Relaxed structures: ZnO

Hydrostatic pressure was applied to ZnO. The atoms and the lattice relaxed at each pressure.

ZnO (P63mc), at 2.5 GPa, relaxed in PBEsol (VASP):
{"group": "P6_3mc", "cell": {"a": 3.22, "c": 5.196}, "sites": [["O", "2b", "1/3", "2/3", 0.3797], ["Zn", "2b", "1/3", "2/3", 0.0007]]}

ZnO (P63mc), at 2.5 GPa, relaxed in PBE (CP2K):
{"group": "P6_3mc", "cell": {"a": 3.272, "c": 5.28}, "sites": [["O", "2b", "1/3", "2/3", 0.3798], ["Zn", "2b", "1/3", "2/3", 0.0006]]}

ZnO (P63mc), at 5 GPa, relaxed in PBEsol (VASP):
{"group": "P6_3mc", "cell": {"a": 3.204, "c": 5.169}, "sites": [["O", "2b", "1/3", "2/3", 0.3797], ["Zn", "2b", "1/3", "2/3", 0.0006]]}

ZnO (P63mc), at 7.5 GPa, relaxed in PBEsol (VASP):
{"group": "P6_3mc", "cell": {"a": 3.188, "c": 5.144}, "sites": [["O", "2b", "1/3", "2/3", 0.3796], ["Zn", "2b", "1/3", "2/3", 0.0007]]}

ZnO (P63mc), at 7.5 GPa, relaxed in PBE (CP2K):
{"group": "P6_3mc", "cell": {"a": 3.235, "c": 5.221}, "sites": [["O", "2b", "1/3", "2/3", 0.3797], ["Zn", "2b", "1/3", "2/3", 0.0006]]}
